Nb3W3Zn4 (Amm2)

This crystal was built from Ti3W3Zn4 (Amm2; itself made from Ta3Ga2 by substitution) by replacing Ti by Nb.

The geometry is from PBE (VASP, 450 eV cutoff) under symmetry constraints. Values from the machine-learned potential PET-OMAD-S follow a separate relaxation.

Computing times, on virtual CPUs of a shared server
Method | k-points | One run
PBE (VASP) | 10×5×5 | 3.4 min on 2 CPUs
PET-OMAD-S | n/a | under 1 s on 1 CPU
One run is the wall time to compute the 10-atom cell from scratch, at fixed geometry with those k-points, plus any analysis of its bands, orbitals and charges, which differs between methods.

The density of states is a broadened average over interpolated bands, and can be 20% or more from the value at the Fermi level itself.

data_Nb3W3Zn4
_symmetry_space_group_name_H-M 'Amm2'
_symmetry_Int_Tables_number 38
_cell_length_a 3.431
_cell_length_b 9.584
_cell_length_c 9.587
_cell_angle_alpha 90
_cell_angle_beta 90
_cell_angle_gamma 90
loop_
_atom_site_label
_atom_site_fract_x
_atom_site_fract_y
_atom_site_fract_z
Nb1 0.5 0 0.1782
Nb2 0.5 0.3209 0.0011
Zn1 0 0.3775 0.4987
Zn2 0 0 0.3765
Zn3 0 0 0.6245
W1 0.5 0 0.8205
W2 0 0.253 0.2503

At 0 K, PET-OMAD-S finds a vibration that is very soft or unstable. In PBE it is unstable against its elements.

Property | PBE | PET-OMAD-S
Formation energy (eV/atom) | 0.176 | 0.175
Volume per atom (Å³) | 15.76 | 15.15
Bulk modulus (GPa) | n/a | 205
Density of states at E_F (states/eV per atom) | 0.40 | n/a

It has no band gap in PBE, and the states at the Fermi level are mainly W d and Nb d.